Relaxed structures: Cd6S4SeTe

In Cd6S4SeTe, one Cd atom in 24 (next to 3 S and 1 Se) was replaced by Zn or Ga. All runs used one cell of 48 atoms, in which the atoms and the lattice relaxed.

Cd6S4SeTe (P1), relaxed in r2SCAN (our DFT code):
48
Lattice="-2.4521 8.5368 6.9581 -2.4504 -8.5374 6.9594 8.6225 2.1329 6.9739" pbc="T T T"
S 0.065 0 2.592
Cd -1.015 -2.134 3.508
Cd 2.454 -0.001 3.45
Cd -1.015 2.134 3.508
S 2.446 -0.001 6.036
S 2.445 4.268 6.036
S 6.125 2.133 6.124
Se -1.176 6.402 6.15
Se -1.175 -6.403 6.151
Se -1.175 -2.135 6.151
Se -1.176 2.134 6.15
Cd 4.881 -0.001 6.79
Cd 1.352 -2.135 7.013
Cd 1.351 2.134 7.012
Cd 8.546 2.132 6.994
S 1.173 -6.404 9.583
S -2.386 -4.269 9.551
S 1.173 -2.135 9.583
S -2.386 0 9.551
Te 4.963 -0.001 9.568
S 1.172 2.133 9.583
S -2.387 4.268 9.551
Te 4.962 4.268 9.568
S 1.172 6.402 9.582
Cd 0.003 -4.269 10.409
Cd 0.003 -0.001 10.409
Cd 0.003 4.268 10.409
Cd -3.466 -2.135 10.467
Cd -3.467 2.134 10.466
Cd 3.517 -2.135 10.562
Cd 3.516 2.133 10.561
Cd 3.516 6.402 10.561
S -0.006 -0.001 12.995
S -0.006 4.268 12.995
S 3.674 -2.135 13.083
S 3.674 2.133 13.082
S 3.673 6.402 13.082
Cd 2.43 -4.27 13.749
Cd 2.43 -0.001 13.749
Cd 2.43 4.267 13.748
Cd -1.099 -2.135 13.971
Cd 6.095 -2.136 13.953
Cd -1.1 2.133 13.971
Cd 6.095 2.132 13.953
Cd 6.094 6.401 13.952
Te 2.511 -0.001 16.527
Te 2.511 4.267 16.527
Cd 1.065 2.133 17.52

Cd6S4SeTe (P1), relaxed in PBEsol (our DFT code):
48
Lattice="-2.434 8.4534 6.8944 -2.431 -8.4541 6.8963 8.5445 2.1112 6.9061" pbc="T T T"
S 0.063 0 2.566
Cd 2.433 -0.001 3.417
Cd -1.007 -2.114 3.472
Cd -1.008 2.113 3.472
S 2.42 -0.001 5.979
S 2.419 4.226 5.978
Se -1.165 -6.341 6.093
Se -1.166 -2.114 6.093
Se -1.166 2.113 6.092
S 6.068 2.112 6.069
Se -1.167 6.34 6.092
Cd 4.832 -0.002 6.726
Cd 1.34 -2.115 6.949
Cd 1.339 2.112 6.948
Cd 8.467 2.111 6.924
S 1.162 -6.341 9.495
S -2.368 -4.228 9.461
S 1.161 -2.115 9.494
S -2.369 -0.001 9.461
Te 4.917 -0.001 9.479
S 1.161 2.112 9.494
S -2.37 4.226 9.46
Te 4.916 4.225 9.478
S 1.16 6.339 9.493
Cd 0.001 -4.228 10.313
Cd 0 -0.001 10.313
Cd -0.001 4.226 10.312
Cd -3.44 -2.114 10.368
Cd -3.44 2.113 10.367
Cd 3.482 -2.115 10.466
Cd 3.481 2.112 10.466
Cd 3.481 6.339 10.465
S -0.012 -0.001 12.874
S -0.013 4.226 12.874
S 3.637 -2.115 12.965
S 3.636 2.111 12.964
S 3.635 6.338 12.964
Cd 2.4 -4.229 13.621
Cd 2.4 -0.002 13.621
Cd 2.399 4.225 13.621
Cd -1.093 -2.115 13.844
Cd 6.035 -2.116 13.82
Cd -1.094 2.112 13.844
Cd 6.034 2.111 13.82
Cd 6.034 6.337 13.819
Te 2.484 -0.002 16.374
Te 2.484 4.225 16.373
Cd 1.049 2.112 17.361

Cd6S4SeTe (P1), relaxed in r2SCAN+D4 (our DFT code):
48
Lattice="-2.4413 8.5041 6.93 -2.4394 -8.5048 6.9314 8.5894 2.1246 6.9477" pbc="T T T"
S 0.065 0 2.581
Cd 2.445 -0.001 3.436
Cd -1.008 -2.126 3.496
Cd -1.008 2.126 3.496
S 2.435 -0.001 6.011
S 2.435 4.251 6.011
Se -1.168 -6.379 6.129
Se -1.168 -2.127 6.128
Se -1.169 2.126 6.128
S 6.101 2.125 6.102
Se -1.169 6.378 6.128
Cd 4.861 -0.001 6.762
Cd 1.35 -2.127 6.985
Cd 1.35 2.125 6.985
Cd 8.511 2.124 6.967
S 1.169 -6.379 9.545
S -2.375 -4.253 9.512
S 1.169 -2.127 9.544
S -2.376 -0.001 9.512
Te 4.947 -0.001 9.531
S 1.168 2.125 9.544
S -2.376 4.252 9.511
Te 4.946 4.251 9.531
S 1.168 6.377 9.544
Cd 0.005 -4.253 10.367
Cd -3.448 -2.127 10.427
Cd 0.005 -0.001 10.366
Cd -3.448 2.126 10.426
Cd 0.004 4.251 10.366
Cd 3.503 -2.127 10.521
Cd 3.503 2.125 10.52
Cd 3.503 6.377 10.52
S -0.005 -0.001 12.942
S -0.006 4.251 12.942
S 3.662 -2.127 13.033
S 3.661 2.125 13.033
S 3.661 6.377 13.032
Cd 2.421 -4.254 13.694
Cd 2.421 -0.001 13.693
Cd 2.42 4.251 13.693
Cd -1.09 -2.127 13.916
Cd 6.072 -2.128 13.898
Cd -1.091 2.125 13.916
Cd 6.071 2.124 13.898
Cd 6.071 6.376 13.897
Te 2.506 -0.001 16.462
Te 2.506 4.251 16.461
Cd 1.063 2.125 17.451

Cd6S4SeTe (P1), relaxed in B3PW91 (VASP):
48
Lattice="-2.4788 8.5498 6.9787 -2.474 -8.5559 6.9879 8.651 2.132 6.9766" pbc="T T T"
S 0.06 -0.001 2.601
Cd -1.036 -2.139 3.516
Cd 2.46 -0.002 3.458
Cd -1.037 2.137 3.514
S 2.449 -0.003 6.054
S 6.145 2.132 6.127
S 2.448 4.273 6.051
Se -1.193 -6.417 6.168
Se -1.194 -2.141 6.166
Se -1.195 2.136 6.164
Se -1.196 6.412 6.161
Cd 4.895 -0.006 6.807
Cd 1.34 -2.142 7.029
Cd 1.339 2.135 7.027
Cd 8.579 2.132 6.996
S 1.166 -6.42 9.612
S -2.416 -4.28 9.586
S 1.165 -2.144 9.61
S -2.417 -0.004 9.584
Te 4.965 -0.007 9.587
S 1.163 2.133 9.607
S -2.418 4.273 9.582
Te 4.964 4.269 9.585
S 1.162 6.409 9.605
Cd -0.016 -4.282 10.444
Cd -0.017 -0.006 10.442
Cd -0.018 4.271 10.439
Cd -3.513 -2.142 10.499
Cd -3.514 2.134 10.497
Cd 3.521 -2.146 10.584
Cd 3.519 2.131 10.581
Cd 3.518 6.407 10.579
S -0.027 -0.006 13.037
S -0.028 4.27 13.035
S 3.669 -2.147 13.113
S 3.668 2.129 13.111
S 3.667 6.406 13.108
Cd 2.419 -4.286 13.793
Cd 2.418 -0.01 13.791
Cd 2.417 4.267 13.788
Cd -1.137 -2.145 14.013
Cd 6.104 -2.147 13.982
Cd -1.138 2.132 14.01
Cd 6.102 2.129 13.979
Cd 6.101 6.406 13.977
Te 2.489 -0.01 16.57
Te 2.488 4.266 16.568
Cd 1.043 2.128 17.565

Cd6S4SeTe (P1), relaxed in HSE06 (VASP):
48
Lattice="-2.4622 8.5468 6.9711 -2.4636 -8.5492 6.9735 8.6356 2.1367 6.9775" pbc="T T T"
S 0.061 0 2.598
Cd -1.029 -2.137 3.51
Cd 2.457 0 3.456
Cd -1.028 2.137 3.51
S 2.448 0 6.049
S 2.449 4.274 6.048
S 6.134 2.136 6.127
Se -1.186 -6.412 6.158
Se -1.186 -2.138 6.157
Se -1.185 2.136 6.156
Se -1.185 6.41 6.156
Cd 4.889 -0.002 6.802
Cd 1.343 -2.137 7.021
Cd 1.344 2.137 7.021
Cd 8.564 2.137 6.997
S 1.169 -6.412 9.599
S -2.402 -4.275 9.571
S 1.169 -2.138 9.598
S -2.401 -0.001 9.57
Te 4.962 -0.002 9.58
S 1.17 2.136 9.598
S -2.401 4.273 9.569
Te 4.962 4.272 9.58
S 1.17 6.41 9.597
Cd -0.006 -4.275 10.429
Cd -0.006 -0.001 10.429
Cd -0.006 4.273 10.428
Cd -3.491 -2.138 10.483
Cd -3.491 2.136 10.482
Cd 3.52 -2.139 10.573
Cd 3.52 2.135 10.573
Cd 3.521 6.409 10.572
S -0.015 -0.001 13.021
S -0.014 4.273 13.02
S 3.671 -2.139 13.1
S 3.672 2.135 13.099
S 3.672 6.409 13.099
Cd 2.426 -4.277 13.775
Cd 2.426 -0.003 13.774
Cd 2.426 4.271 13.774
Cd -1.12 -2.138 13.994
Cd 6.1 -2.138 13.97
Cd -1.119 2.136 13.993
Cd 6.101 2.136 13.969
Cd 6.101 6.41 13.969
Te 2.499 -0.003 16.553
Te 2.499 4.271 16.552
Cd 1.057 2.134 17.545

Zn substituting for Cd (next to 3 S and 1 Se) in Cd6S4SeTe (P1), 1 in 24, relaxed in r2SCAN (our DFT code):
48
Lattice="-2.4414 8.5039 6.9289 -2.4391 -8.5053 6.9314 8.6068 2.124 6.9533" pbc="T T T"
S 0.073 0.01 2.561
Cd 2.471 0.021 3.385
Cd -0.999 -2.116 3.484
Cd -1.011 2.125 3.493
S 2.447 -0.01 5.98
S 2.442 4.27 5.981
Se -1.161 -2.124 6.121
Se -1.166 2.125 6.129
S 6.123 2.137 6.063
Se -1.181 6.368 6.129
Se -1.032 -6.374 6.184
Cd 4.879 0.01 6.745
Cd 1.357 -2.154 6.988
Cd 1.363 2.128 6.976
S 1.193 -6.378 9.371
S -2.363 -4.26 9.504
S -2.367 -0.005 9.525
Te 4.97 0.006 9.519
S 1.185 2.124 9.548
S -2.367 4.25 9.521
Te 4.962 4.248 9.52
S 1.177 -2.099 9.562
S 1.164 6.348 9.563
Cd 0.037 -4.271 10.317
Cd -3.441 -2.138 10.426
Cd 0.002 0.024 10.427
Cd 0 4.221 10.429
Cd 3.521 -2.113 10.527
Cd -3.416 2.124 10.472
Cd 3.522 2.124 10.529
Cd 3.504 6.358 10.534
S 3.675 -2.104 13.045
S -0.077 0.131 13.024
S 3.672 2.12 13.045
S -0.073 4.112 13.028
S 3.64 6.344 13.05
Cd 2.433 -4.247 13.677
Cd 2.388 0.016 13.714
Cd 2.385 4.214 13.733
Cd 6.108 -6.354 13.874
Cd -1.098 -2.099 13.921
Cd 6.111 -2.145 13.889
Zn -1.105 2.123 13.912
Cd 6.089 2.122 13.912
Cd 6.064 6.362 13.909
Te 2.519 -0.019 16.482
Te 2.549 4.26 16.503
Cd 1.05 2.126 17.395

Zn substituting for Cd (next to 3 S and 1 Se) in Cd6S4SeTe (P1), 1 in 24, relaxed in PBEsol (our DFT code):
48
Lattice="-2.4231 8.422 6.8665 -2.42 -8.4234 6.8693 8.5291 2.103 6.8867" pbc="T T T"
S 0.071 0.009 2.535
Cd -0.993 -2.096 3.449
Cd 2.448 0.019 3.355
Cd -1.004 2.105 3.458
S 2.42 -0.011 5.925
S 2.416 4.228 5.926
S 6.067 2.116 6.009
Se -1.025 -6.312 6.128
Se -1.153 -2.103 6.064
Se -1.157 2.105 6.072
Se -1.172 6.306 6.072
Cd 4.829 0.01 6.682
Cd 1.345 -2.133 6.925
Cd 1.351 2.107 6.914
S 1.18 -6.317 9.291
S -2.346 -4.218 9.416
S -2.351 -0.004 9.436
Te 4.923 0.005 9.431
S -2.351 4.209 9.432
Te 4.916 4.207 9.432
S 1.165 -2.081 9.474
S 1.173 2.103 9.46
S 1.152 6.288 9.474
Cd 0.033 -4.23 10.226
Cd -3.415 -2.117 10.329
Cd 0 0.023 10.329
Cd -0.003 4.181 10.331
Cd 3.486 -2.095 10.433
Cd -3.391 2.103 10.376
Cd 3.487 2.103 10.436
Cd 3.47 6.297 10.44
S 3.638 -2.086 12.928
S -0.08 0.125 12.901
S 3.634 2.099 12.929
S -0.077 4.077 12.905
S 3.604 6.284 12.934
Cd 2.403 -4.208 13.551
Cd 2.361 0.013 13.587
Cd 2.356 4.175 13.605
Cd 6.048 -6.293 13.744
Cd -1.09 -2.08 13.795
Cd 6.05 -2.125 13.76
Zn -1.094 2.102 13.787
Cd 6.029 2.101 13.782
Cd 6.005 6.301 13.778
Te 2.492 -0.02 16.33
Te 2.522 4.218 16.351
Cd 1.035 2.105 17.24

Zn substituting for Cd (next to 3 S and 1 Se) in Cd6S4SeTe (P1), 1 in 24, relaxed in B3PW91 (VASP):
48
Lattice="-2.4678 8.5185 6.9505 -2.4624 -8.5254 6.9608 8.634 2.1236 6.9567" pbc="T T T"
S 0.067 0.008 2.572
Cd 2.473 0.016 3.399
Cd -1.023 -2.122 3.493
Cd -1.034 2.129 3.498
S 2.449 -0.014 6.001
S 2.445 4.274 6
Se -1.182 -2.131 6.137
Se -1.186 2.127 6.141
S 6.142 2.136 6.071
Se -1.2 6.38 6.139
Se -1.052 -6.391 6.2
Cd 4.891 0.005 6.765
Cd 1.343 -2.162 7.007
Cd 1.349 2.129 6.991
S 1.184 -6.396 9.412
S -2.394 -4.272 9.541
Te 4.969 -0.001 9.54
Te 4.961 4.251 9.538
S 1.169 -2.111 9.59
S -2.399 -0.008 9.558
S 1.174 2.123 9.573
S -2.4 4.256 9.552
S 1.154 6.36 9.585
Cd 0.015 -4.282 10.358
Cd -3.489 -2.145 10.458
Cd -0.018 0.018 10.453
Cd -3.464 2.125 10.503
Cd 3.523 2.123 10.55
Cd -0.021 4.226 10.454
Cd 3.524 -2.125 10.552
Cd 3.506 6.366 10.553
S 3.671 -2.118 13.077
S -0.093 0.117 13.06
S 3.665 2.118 13.073
S -0.091 4.123 13.063
S 3.637 6.353 13.077
Cd 2.422 -4.264 13.723
Cd 2.38 0.008 13.756
Cd 2.375 4.219 13.772
Cd 6.119 -6.376 13.91
Cd 6.12 -2.156 13.922
Cd 6.095 2.12 13.94
Cd 6.073 6.37 13.935
Cd -1.135 -2.11 13.964
Zn -1.134 2.121 13.957
Te 2.494 -0.027 16.525
Te 2.523 4.259 16.544
Cd 1.03 2.122 17.446

Zn substituting for Cd (next to 3 S and 1 Se) in Cd6S4SeTe (P1), 1 in 24, relaxed in HSE06 (VASP):
48
Lattice="-2.4526 8.5145 6.9429 -2.4528 -8.518 6.947 8.618 2.1275 6.9563" pbc="T T T"
S 0.068 0.009 2.569
Cd 2.469 0.018 3.397
Cd -1.015 -2.119 3.488
Cd -1.025 2.128 3.494
S 2.448 -0.011 5.997
S 2.445 4.274 5.997
Se -1.174 -2.127 6.129
Se -1.178 2.127 6.134
S 6.132 2.139 6.069
Se -1.189 6.377 6.133
Se -1.047 -6.384 6.19
Cd 4.885 0.009 6.759
Cd 1.346 -2.157 6.998
Cd 1.353 2.131 6.984
S 1.185 -6.389 9.402
S -2.382 -4.266 9.526
S -2.385 -0.006 9.544
Te 4.965 0.004 9.532
S -2.385 4.255 9.54
Te 4.958 4.253 9.533
S 1.172 -2.106 9.578
S 1.178 2.126 9.563
S 1.16 6.359 9.577
Cd 0.022 -4.276 10.344
Cd -3.47 -2.141 10.442
Cd -0.009 0.022 10.44
Cd -0.011 4.227 10.442
Cd 3.522 -2.119 10.541
Cd -3.443 2.126 10.488
Cd 3.522 2.126 10.541
Cd 3.507 6.367 10.546
S -0.081 0.12 13.044
S -0.078 4.126 13.048
S 3.672 -2.11 13.063
S 3.667 2.122 13.061
S 3.64 6.355 13.066
Cd 2.427 -4.255 13.705
Cd 2.387 0.014 13.739
Cd 2.383 4.222 13.756
Cd 6.112 -6.365 13.896
Cd -1.12 -2.104 13.945
Cd 6.115 -2.147 13.909
Zn -1.118 2.124 13.939
Cd 6.092 2.126 13.929
Cd 6.071 6.373 13.925
Te 2.502 -0.02 16.507
Te 2.532 4.263 16.527
Cd 1.042 2.127 17.426

Ga substituting for Cd (next to 3 S and 1 Se) in Cd6S4SeTe (P1), 1 in 24, relaxed in r2SCAN (our DFT code) (doubtful: the k-mesh, or the interpolation on it, may be too coarse):
48
Lattice="-2.453 8.5314 6.9465 -2.4519 -8.5359 6.9525 8.6159 2.1304 6.9602" pbc="T T T"
S 0.073 0.012 2.574
Cd 2.466 -0.002 3.411
Cd -1.002 -2.121 3.497
Cd -1.016 2.13 3.514
S 2.447 -0.004 5.997
S 2.441 4.274 5.996
Se -1.171 -2.139 6.138
S 6.122 2.145 6.065
Se -1.188 6.394 6.14
Se -1.045 -6.4 6.185
Se -1.177 2.13 6.151
Cd 4.882 0.011 6.753
Cd 1.348 -2.125 7.02
Cd 1.362 2.133 6.991
Cd 8.538 2.131 6.969
Cd 1.33 6.389 7.019
S 1.181 -6.403 9.37
S -2.379 -4.283 9.535
S -2.384 -0.014 9.543
Te 4.972 0.005 9.535
S -2.38 4.269 9.542
Te 4.964 4.26 9.537
S 1.17 -2.111 9.592
S 1.179 2.129 9.57
S 1.162 6.371 9.59
Cd 0.018 -4.266 10.363
Cd -0.004 0.025 10.424
Cd -0.003 4.234 10.43
Cd -3.458 -2.151 10.454
Cd -3.424 2.129 10.455
Cd 3.523 2.13 10.545
Cd 3.519 -2.11 10.551
Cd 3.507 6.371 10.559
S 3.659 -2.118 13.07
S -0.107 0.137 13.06
S 3.662 2.125 13.068
S -0.096 4.117 13.067
S 3.636 6.369 13.077
Cd 2.421 -4.267 13.709
Cd 2.396 0.014 13.743
Cd 2.401 4.231 13.769
Cd 6.09 -2.13 13.934
Ga -1.135 2.129 13.93
Cd 6.09 2.124 13.929
Cd 6.067 6.387 13.928
Te 2.503 -0.028 16.515
Te 2.528 4.275 16.547
Cd 1.05 2.124 17.438

Ga substituting for Cd (next to 3 S and 1 Se) in Cd6S4SeTe (P1), 1 in 24, relaxed in PBEsol (our DFT code) (doubtful: the k-mesh, or the interpolation on it, may be too coarse):
48
Lattice="-2.4355 8.4491 6.8841 -2.4337 -8.454 6.8908 8.539 2.1092 6.893" pbc="T T T"
S 0.069 0.011 2.55
Cd 2.442 -0.004 3.381
Cd -0.998 -2.102 3.463
Cd -1.01 2.109 3.479
S 2.42 -0.005 5.942
S 2.415 4.232 5.941
S 6.067 2.124 6.01
Se -1.051 -6.338 6.125
Se -1.163 -2.119 6.082
Se -1.168 2.11 6.095
Se -1.179 6.332 6.083
Cd 4.833 0.012 6.69
Cd 1.35 2.112 6.928
Cd 8.459 2.109 6.902
Cd 1.335 -2.105 6.957
Cd 1.319 6.326 6.956
S 1.166 -6.342 9.307
S -2.364 -4.241 9.449
Te 4.925 0.004 9.446
Te 4.917 4.218 9.448
S 1.158 -2.092 9.504
S -2.368 -0.014 9.455
S 1.167 2.109 9.481
S -2.364 4.228 9.453
S 1.15 6.311 9.502
Cd 0.012 -4.224 10.271
Cd -0.007 0.024 10.325
Cd -0.007 4.194 10.331
Cd -3.434 -2.129 10.358
Cd -3.401 2.109 10.358
Cd 3.484 -2.09 10.457
Cd 3.488 2.109 10.452
Cd 3.472 6.309 10.465
S -0.106 0.118 12.932
S -0.094 4.094 12.939
S 3.622 -2.101 12.954
S 3.624 2.104 12.952
S 3.6 6.31 12.961
Cd 2.39 -4.228 13.583
Cd 2.368 0.012 13.617
Cd 2.373 4.192 13.642
Cd 6.029 -2.11 13.805
Ga -1.128 2.109 13.807
Cd 6.03 2.103 13.798
Cd 6.009 6.325 13.796
Te 2.476 -0.031 16.364
Te 2.499 4.234 16.394
Cd 1.037 2.102 17.282

Ga substituting for Cd (next to 3 S and 1 Se) in Cd6S4SeTe (P1), 1 in 24, relaxed in r2SCAN+D4 (our DFT code) (doubtful: the k-mesh, or the interpolation on it, may be too coarse):
48
Lattice="-2.442 8.4985 6.9179 -2.4408 -8.5034 6.9243 8.5823 2.122 6.9335" pbc="T T T"
S 0.074 0.013 2.562
Cd 2.459 0 3.396
Cd -0.994 -2.111 3.485
Cd -1.008 2.122 3.503
S 2.436 -0.004 5.971
S 6.098 2.137 6.041
S 2.43 4.257 5.97
Se -1.164 -2.132 6.116
Se -1.171 2.122 6.13
Se -1.182 6.369 6.118
Se -1.042 -6.375 6.161
Cd 4.861 0.012 6.725
Cd 8.502 2.124 6.94
Cd 1.348 -2.118 6.991
Cd 1.36 2.125 6.965
Cd 1.33 6.365 6.991
S 1.176 -6.379 9.331
S -2.367 -4.267 9.495
S -2.372 -0.015 9.504
Te 4.957 0.006 9.496
S 1.175 2.121 9.532
Te 4.948 4.243 9.499
S -2.368 4.253 9.503
S 1.167 -2.103 9.553
S 1.158 6.347 9.551
Cd 0.021 -4.252 10.32
Cd -3.439 -2.144 10.414
Cd -0.001 0.023 10.382
Cd -3.405 2.121 10.413
Cd 0 4.219 10.388
Cd 3.506 -2.101 10.508
Cd 3.511 2.121 10.505
Cd 3.494 6.345 10.517
S 3.645 -2.11 13.019
S -0.108 0.135 13.006
S 3.647 2.116 13.019
S -0.095 4.102 13.013
S 3.622 6.344 13.027
Cd 2.411 -4.251 13.652
Cd 2.384 0.013 13.687
Cd 2.39 4.215 13.714
Cd 6.064 -2.123 13.877
Ga -1.13 2.121 13.873
Cd 6.065 2.114 13.873
Cd 6.043 6.363 13.872
Te 2.498 -0.029 16.45
Te 2.523 4.258 16.481
Cd 1.046 2.114 17.366

Ga substituting for Cd (next to 3 S and 1 Se) in Cd6S4SeTe (P1), 1 in 24, relaxed in HSE06 (VASP) (doubtful: the k-mesh, or the interpolation on it, may be too coarse):
48
Lattice="-2.4629 8.5405 6.9601 -2.4642 -8.5475 6.9682 8.6289 2.1333 6.9654" pbc="T T T"
S 0.068 0.012 2.58
Cd 2.466 -0.006 3.419
Cd -1.017 -2.124 3.499
Cd -1.03 2.133 3.513
S 2.45 -0.006 6.011
S 2.445 4.28 6.01
Se -1.182 -2.143 6.144
S 6.132 2.147 6.07
Se -1.197 6.401 6.144
Se -1.046 -6.408 6.198
Se -1.187 2.133 6.155
Cd 4.889 0.01 6.767
Cd 1.335 -2.127 7.033
Cd 1.354 2.136 6.996
Cd 8.557 2.134 6.974
Cd 1.32 6.397 7.031
S 1.178 -6.411 9.386
Te 4.97 0.003 9.549
S -2.395 -4.288 9.556
S 1.168 -2.114 9.611
S -2.399 -0.015 9.563
S 1.177 2.131 9.584
S -2.395 4.272 9.561
Te 4.962 4.264 9.55
S 1.159 6.377 9.607
Cd 0.006 -4.268 10.387
Cd -0.014 0.026 10.439
Cd -0.014 4.235 10.445
Cd -3.485 -2.153 10.47
Cd -3.447 2.131 10.477
Cd 3.523 -2.115 10.567
Cd 3.526 2.131 10.558
Cd 3.51 6.376 10.574
S 3.658 -2.123 13.09
S -0.116 0.14 13.089
S 3.661 2.126 13.086
S -0.104 4.116 13.096
S 3.635 6.375 13.096
Cd 2.418 -4.275 13.737
Cd 2.396 0.014 13.773
Cd 2.401 4.233 13.798
Cd 6.097 2.127 13.948
Cd 6.075 6.394 13.945
Cd 6.097 -2.133 13.955
Ga -1.144 2.13 13.96
Te 2.489 -0.032 16.543
Te 2.518 4.278 16.574
Cd 1.047 2.124 17.468
